Relaxed structures: K2S2O5

Films of K2S2O5 with (010) faces were cut to different thicknesses. Each has the bulk's composition, and bare surfaces. The in-plane lattice was held at the bulk's, and all atoms relaxed.

K2S2O5 (P21/m), relaxed in HSE06:
{"group": "P2_1/m", "cell": {"a": 6.995, "b": 6.194, "c": 7.719, "beta": 100.92}, "sites": [["K", "2e", 0.1482, 0.75, 0.1743], ["K", "2e", 0.288, 0.25, 0.5688], ["O", "2e", 0.1456, 0.75, 0.5452], ["O", "4f", 0.1338, 0.5535, 0.8171], ["O", "4f", 0.4323, 0.0527, 0.2775], ["S", "2e", 0.1969, 0.75, 0.7383], ["S", "2e", 0.4801, 0.25, 0.1833]]}

K2S2O5 (P21/m), relaxed in r2SCAN+rVV10:
{"group": "P2_1/m", "cell": {"a": 6.921, "b": 6.122, "c": 7.398, "beta": 103.61}, "sites": [["K", "2e", 0.1374, 0.75, 0.1673], ["K", "2e", 0.2861, 0.25, 0.5685], ["O", "2e", 0.1497, 0.75, 0.5343], ["O", "4f", 0.1355, 0.5502, 0.8179], ["O", "4f", 0.4215, 0.0495, 0.2694], ["S", "2e", 0.2019, 0.75, 0.7392], ["S", "2e", 0.4639, 0.25, 0.1689]]}

The (010) surface of K2S2O5 (P21/m), 6.1 Å film, relaxed in HSE06:
18
Lattice="7.7187 0.0668 0 -1.3856 6.8554 0 0 0 18.5357" pbc="T T F"
O 4.478 3.796 6.627
O 6.313 0.862 6.777
K 1.134 1.036 7.747
S 5.467 3.586 7.699
O 4.066 0.909 7.784
S 5.467 1.357 7.853
K 2.511 5.027 7.885
O 4.863 3.924 9.037
O 6.051 1.062 9.179
O 0.282 5.86 9.356
O 1.47 2.998 9.499
K 3.822 1.896 10.651
S 0.866 5.565 10.683
S 0.866 3.336 10.836
K 5.199 5.886 10.789
O 2.267 6.013 10.751
O 0.02 6.06 11.758
O 1.855 3.126 11.909

The (010) surface of K2S2O5 (P21/m), 6.1 Å film, relaxed in PBEsol:
18
Lattice="7.5683 -0.0008 0 -1.418 6.869 0 0 0 18.5357" pbc="T T F"
O 6.143 0.845 6.696
O 4.491 3.941 6.699
K 1.074 0.977 7.701
O 3.897 0.934 7.768
S 5.334 1.332 7.825
S 5.428 3.618 7.808
K 2.479 5.058 7.974
O 5.935 0.932 9.139
O 4.772 3.888 9.154
O 1.379 2.98 9.381
O 0.215 5.936 9.397
K 3.671 1.81 10.562
S 0.722 3.251 10.727
S 0.816 5.536 10.711
O 2.254 5.935 10.768
K 5.076 5.891 10.834
O 1.659 2.927 11.836
O 0.008 6.024 11.839

The (010) surface of K2S2O5 (P21/m), 6.1 Å film, relaxed in r2SCAN:
18
Lattice="7.5169 -0.0482 0 -1.4513 6.8368 0 0 0 18.5357" pbc="T T F"
O 6.019 0.783 6.667
O 4.457 3.881 6.681
K 1.04 0.95 7.677
O 3.826 0.942 7.799
S 5.267 1.294 7.812
S 5.393 3.566 7.783
K 2.433 5.01 7.955
O 5.892 0.881 9.099
O 4.748 3.847 9.122
O 1.318 2.942 9.414
O 0.174 5.907 9.436
K 3.632 1.779 10.581
S 0.799 5.495 10.724
O 2.24 5.847 10.737
S 0.672 3.223 10.753
K 5.026 5.838 10.859
O 1.609 2.908 11.855
O 0.047 6.005 11.869

The (010) surface of K2S2O5 (P21/m), 9.2 Å film, relaxed in HSE06:
27
Lattice="7.7187 0.0668 0 -1.3856 6.8554 0 0 0 21.6028" pbc="T T F"
O 4.359 3.762 6.528
O 6.286 0.873 6.67
S 5.415 3.599 7.545
O 4.069 0.892 7.751
K 1.111 1.057 7.773
S 5.462 1.372 7.763
K 2.529 5.058 7.911
O 4.895 3.989 8.9
O 6.103 1.118 9.07
O 1.532 3.015 9.577
O 0.235 5.991 9.582
K 4.114 2.11 10.801
S 0.731 3.321 10.801
S 0.913 5.539 10.801
O 2.344 5.852 10.801
K 5.232 5.925 10.801
O 1.532 3.015 12.026
O 0.235 5.991 12.021
O 6.103 1.118 12.533
O 4.895 3.989 12.703
K 2.529 5.058 13.692
K 1.111 1.057 13.83
S 5.462 1.372 13.84
O 4.069 0.892 13.852
S 5.415 3.599 14.058
O 6.286 0.873 14.932
O 4.359 3.762 15.075

The (010) surface of K2S2O5 (P21/m), 9.2 Å film, relaxed in PBEsol:
27
Lattice="7.5683 -0.0008 0 -1.418 6.869 0 0 0 21.6028" pbc="T T F"
O 4.175 3.725 6.548
O 6.173 0.783 6.688
S 5.274 3.594 7.544
O 3.943 0.835 7.801
K 1.113 1.037 7.78
S 5.354 1.32 7.789
K 2.424 5.045 7.977
O 4.785 3.983 8.928
O 6.014 1.08 9.111
O 1.485 2.973 9.566
O 0.155 6.001 9.569
K 4.044 2.084 10.801
S 0.666 3.258 10.801
S 0.834 5.529 10.801
O 2.286 5.835 10.801
K 5.089 5.911 10.801
O 1.485 2.973 12.037
O 0.155 6.001 12.034
O 6.014 1.08 12.492
O 4.785 3.983 12.675
K 2.424 5.045 13.626
O 3.943 0.835 13.802
K 1.113 1.037 13.823
S 5.354 1.32 13.814
S 5.274 3.594 14.059
O 6.173 0.783 14.915
O 4.175 3.725 15.055

The (010) surface of K2S2O5 (P21/m), 9.2 Å film, relaxed in r2SCAN:
27
Lattice="7.5169 -0.0482 0 -1.4513 6.8368 0 0 0 21.6028" pbc="T T F"
O 4.228 3.708 6.532
O 6.012 0.69 6.684
S 5.283 3.543 7.558
K 1.066 1.006 7.758
S 5.278 1.281 7.806
O 3.854 0.874 7.883
K 2.404 5.001 7.948
O 4.76 3.929 8.921
O 5.975 1.026 9.093
O 1.43 2.941 9.572
O 0.143 5.967 9.576
K 3.954 2.008 10.801
S 0.617 3.232 10.801
S 0.811 5.489 10.801
O 2.258 5.773 10.801
K 5.036 5.842 10.801
O 1.43 2.941 12.031
O 0.143 5.967 12.027
O 5.975 1.026 12.51
O 4.76 3.929 12.682
O 3.854 0.874 13.72
K 2.404 5.001 13.655
K 1.066 1.006 13.845
S 5.278 1.281 13.797
S 5.283 3.543 14.045
O 6.012 0.69 14.918
O 4.228 3.708 15.071

The (010) surface of K2S2O5 (P21/m), 9.2 Å film, relaxed in r2SCAN+rVV10:
27
Lattice="7.394 -0.1359 0 -1.5065 6.7553 0 0 0 21.6028" pbc="T T F"
O 4.188 3.665 6.54
O 5.85 0.596 6.686
S 5.216 3.471 7.588
K 1.019 0.929 7.741
S 5.161 1.216 7.819
O 3.728 0.852 7.926
K 2.316 4.888 7.959
O 4.665 3.839 8.943
O 5.874 0.943 9.093
O 1.35 2.84 9.572
O 0.07 5.861 9.576
K 3.84 1.917 10.801
S 0.532 3.124 10.801
S 0.731 5.375 10.801
O 2.182 5.646 10.801
K 4.896 5.729 10.801
O 1.35 2.84 12.03
O 0.07 5.861 12.026
O 5.874 0.943 12.51
O 4.665 3.839 12.659
K 2.316 4.888 13.644
O 3.728 0.852 13.677
S 5.161 1.216 13.784
K 1.019 0.929 13.861
S 5.216 3.471 14.015
O 5.85 0.596 14.917
O 4.188 3.665 15.063

The (010) surface of K2S2O5 (P21/m), 12.3 Å film, relaxed in HSE06:
36
Lattice="7.7187 0.0668 0 -1.3856 6.8554 0 0 0 24.6698" pbc="T T F"
O 4.439 3.771 6.545
O 6.305 0.853 6.715
S 5.453 3.579 7.599
O 4.064 0.89 7.736
K 1.137 1.025 7.718
S 5.461 1.353 7.792
K 2.554 5.043 7.875
O 4.888 3.954 8.94
O 6.061 1.079 9.114
O 1.52 3.003 9.478
O 0.261 5.959 9.498
S 0.737 3.298 10.718
S 0.907 5.517 10.739
K 4.042 2.05 10.807
O 2.332 5.856 10.784
K 5.204 5.894 10.818
O 1.548 2.964 11.924
O 0.18 5.954 11.932
O 6.153 0.968 12.738
O 4.785 3.958 12.746
K 1.129 1.029 13.852
O 4.001 1.066 13.886
S 5.426 1.405 13.93
K 2.291 4.872 13.863
S 5.596 3.624 13.952
O 6.072 0.963 15.172
O 4.813 3.92 15.191
O 0.272 5.844 15.555
O 1.445 2.968 15.73
K 3.779 1.879 16.795
S 0.872 5.569 16.878
O 2.269 6.032 16.934
K 5.196 5.897 16.952
S 0.88 3.343 17.071
O 0.028 6.069 17.954
O 1.894 3.151 18.125

The (010) surface of K2S2O5 (P21/m), 12.3 Å film, relaxed in PBEsol:
36
Lattice="7.5683 -0.0008 0 -1.418 6.869 0 0 0 24.6698" pbc="T T F"
O 4.252 3.735 6.575
O 6.188 0.761 6.732
S 5.31 3.57 7.611
K 1.132 0.997 7.748
O 3.935 0.826 7.791
S 5.351 1.294 7.822
K 2.443 5.025 7.963
O 4.771 3.934 8.984
O 5.972 1.028 9.157
O 1.465 2.957 9.489
O 0.165 5.964 9.525
S 0.668 3.233 10.743
K 3.968 2.009 10.814
S 0.828 5.502 10.771
O 2.272 5.843 10.802
K 5.063 5.87 10.82
O 1.497 2.91 11.958
O 0.108 5.949 11.987
O 6.042 0.919 12.683
O 4.653 3.958 12.712
K 1.087 0.999 13.85
O 3.879 1.025 13.868
S 5.322 1.366 13.898
S 5.482 3.635 13.927
K 2.182 4.859 13.855
O 5.985 0.904 15.145
O 4.685 3.911 15.181
O 0.178 5.84 15.513
O 1.38 2.934 15.686
K 3.707 1.843 16.707
S 0.799 5.574 16.848
K 5.018 5.871 16.922
O 2.215 6.042 16.879
S 0.841 3.298 17.058
O -0.038 6.107 17.938
O 1.898 3.134 18.094

The (010) surface of K2S2O5 (P21/m), 12.3 Å film, relaxed in r2SCAN:
36
Lattice="7.5169 -0.0482 0 -1.4513 6.8368 0 0 0 24.6698" pbc="T T F"
O 4.293 3.718 6.548
O 5.988 0.658 6.711
S 5.313 3.522 7.603
K 1.049 0.96 7.734
S 5.263 1.26 7.831
O 3.832 0.877 7.9
K 2.423 4.99 7.928
O 4.755 3.896 8.955
O 5.948 0.986 9.122
O 1.404 2.93 9.493
O 0.138 5.934 9.54
S 0.617 3.209 10.742
K 3.898 1.956 10.802
S 0.804 5.463 10.771
O 2.246 5.774 10.784
K 5.009 5.81 10.823
O 1.443 2.882 11.949
O 0.113 5.92 11.988
O 5.952 0.868 12.682
O 4.622 3.907 12.721
K 1.056 0.979 13.847
O 3.82 1.014 13.885
S 5.261 1.325 13.899
S 5.448 3.58 13.928
K 2.168 4.832 13.868
O 5.927 0.855 15.13
O 4.661 3.858 15.177
O 0.118 5.802 15.548
O 1.311 2.892 15.715
K 3.643 1.799 16.742
S 0.803 5.529 16.839
O 2.234 5.912 16.77
K 5.017 5.829 16.936
S 0.753 3.266 17.066
O 0.077 6.13 17.959
O 1.773 3.071 18.122

The (010) surface of K2S2O5 (P21/m), 12.3 Å film, relaxed in r2SCAN+rVV10:
36
Lattice="7.394 -0.1359 0 -1.5065 6.7553 0 0 0 24.6698" pbc="T T F"
O 4.266 3.692 6.573
O 5.836 0.586 6.705
S 5.256 3.459 7.648
K 1.005 0.891 7.721
S 5.152 1.204 7.843
O 3.713 0.863 7.934
K 2.345 4.887 7.951
O 4.669 3.809 8.994
O 5.85 0.897 9.118
O 1.326 2.84 9.494
O 0.064 5.844 9.557
S 0.537 3.11 10.744
K 3.803 1.879 10.81
S 0.729 5.355 10.78
O 2.173 5.653 10.791
K 4.875 5.704 10.838
O 1.369 2.79 11.949
O 0.05 5.811 12.005
O 5.838 0.808 12.665
O 4.519 3.83 12.72
K 1.013 0.915 13.831
O 3.715 0.967 13.878
S 5.159 1.264 13.889
S 5.351 3.51 13.926
K 2.084 4.74 13.859
O 5.823 0.775 15.112
O 4.562 3.78 15.176
O 0.038 5.722 15.552
O 1.218 2.81 15.676
K 3.542 1.732 16.719
O 2.175 5.756 16.736
S 0.735 5.416 16.827
K 4.882 5.728 16.948
S 0.632 3.161 17.021
O 0.052 6.034 17.965
O 1.621 2.927 18.097
